Zn6Se5Te (R3)

This crystal was derived from Cd6Se5Te (R3; itself made from CdSe by substitution) by replacing Cd by Zn.

How was it computed?
VASP relaxed the cell in LDA, with PBE PAW potentials (Zn, Se, Te), a 450 eV cutoff, Gaussian smearing of 0.02 eV. That geometry also served for the hybrid HSEsol (VASP). A copy was also relaxed with the machine-learned potential PET-OMAD-S.

Computing times, on virtual CPUs of a shared server
Method | k-points | One run
LDA (VASP) | 4×4×4 | not given
GLLB-SC (GPAW) | 4×4×4 | 2.8 min on 2 CPUs
HSEsol (VASP) | 2×2×2 | not given
PET-OMAD-S | n/a | under 1 s on 1 CPU
One run is the wall time to compute the 12-atom cell from scratch, at fixed geometry with those k-points, plus any analysis of its bands, orbitals and charges, which differs between methods.

Spin-orbit coupling is left out of the properties listed below, though the crystal holds Te.

Where are the atoms?
The crystal is trigonal (R3). Its primitive cell in POSCAR format:
Zn6Se5Te
1.0
-6.5573 3.4516 1.9928
-6.5573 0 -3.9856
-6.5573 -3.4516 1.9928
Se Zn Te
5 6 1
Direct
0.9597 0.9597 0.9597
0.7919 0.1208 0.4627
0.1208 0.4627 0.7919
0.6224 0.6224 0.6224
0.4627 0.7919 0.1208
0.8361 0.8361 0.8361
0.9836 0.3389 0.6838
0.1618 0.1618 0.1618
0.3389 0.6838 0.9836
0.4978 0.4978 0.4978
0.6838 0.9836 0.3389
0.292 0.292 0.292

What does the calculation predict?
Property | Method and value
Band gap (eV) | LDA gives 1.15, HSEsol gives 2.35
Formation energy (eV/atom) | LDA gives −0.602, PET-OMAD-S gives −0.614
Volume per atom (Å³) | LDA gives 22.55, PET-OMAD-S gives 23.27
Bulk modulus (GPa) | PET-OMAD-S gives 59
Harmonic-mean electron mass (m_e) | LDA gives 0.095

In LDA the gap is direct; the conduction edge is mainly Zn s and Se s.

What is known of its stability?
At 0 K, PET-OMAD-S finds no imaginary vibration at the zone centre.